Orthorhombic PbSi5 from first principles

This crystal was modelled from SnSi5 (Fmm2; itself made from Si by substitution) by replacing Sn by Pb.

r2SCAN: meta-GGA DFT (VASP), gave the structure
PBEsol: plane-wave DFT (VASP), relaxed for itself
MACE-MPA-0: machine-learned potential, relaxed for itself

Computing times, on virtual CPUs of a shared Intel Xeon server
Method | k-points | One run
r2SCAN (VASP) | 8×8×8 | 4.2 min on 8 CPUs
PBEsol (VASP) | 8×8×8 | 3.3 min on 4 CPUs
TASK (VASP) | 8×8×8 | 2.6 min on 8 CPUs
MACE-MPA-0 | n/a | under 1 s on 1 CPU
One run is the wall time to compute the 12-atom cell from scratch, at fixed geometry with those k-points, plus any analysis of its bands, orbitals and charges, which differs between methods.

The density of states is a broadened average over interpolated bands, and can be 20% or more from the value at the Fermi level itself.

The crystal is orthorhombic, Fmm2 (No. 42), with a = 3.978 Å, b = 9.622 Å, c = 30.245 Å. Its sites are Si 4a (0, 0, 0.9530), 8c (0, 0.181, 0.0064), 4a (0, 0, 0.2786), 8c (0, 0.184, 0.3299), 4a (0, 0, 0.6036), 4a (0, 0, 0.0606), 8c (0, 0.316, 0.1558); Pb 4a (0, 0, 0.3971), 4a (0, 0, 0.7229).

At 0 K, MACE-MPA-0 finds no imaginary vibration in a supercell of 48 atoms. In r2SCAN it is unstable against its elements.

Property | r2SCAN | PBEsol | MACE-MPA-0
Formation energy (eV/atom) | 0.278 | 0.280 | 0.269
Volume per atom (Å³) | 24.12 | 24.02 | 24.99
Bulk modulus (GPa) | n/a | n/a | 54
Density of states within 0.4 eV of E_F (states/eV per atom) | 0.09 | 0.14 | n/a

It has no band gap in r2SCAN.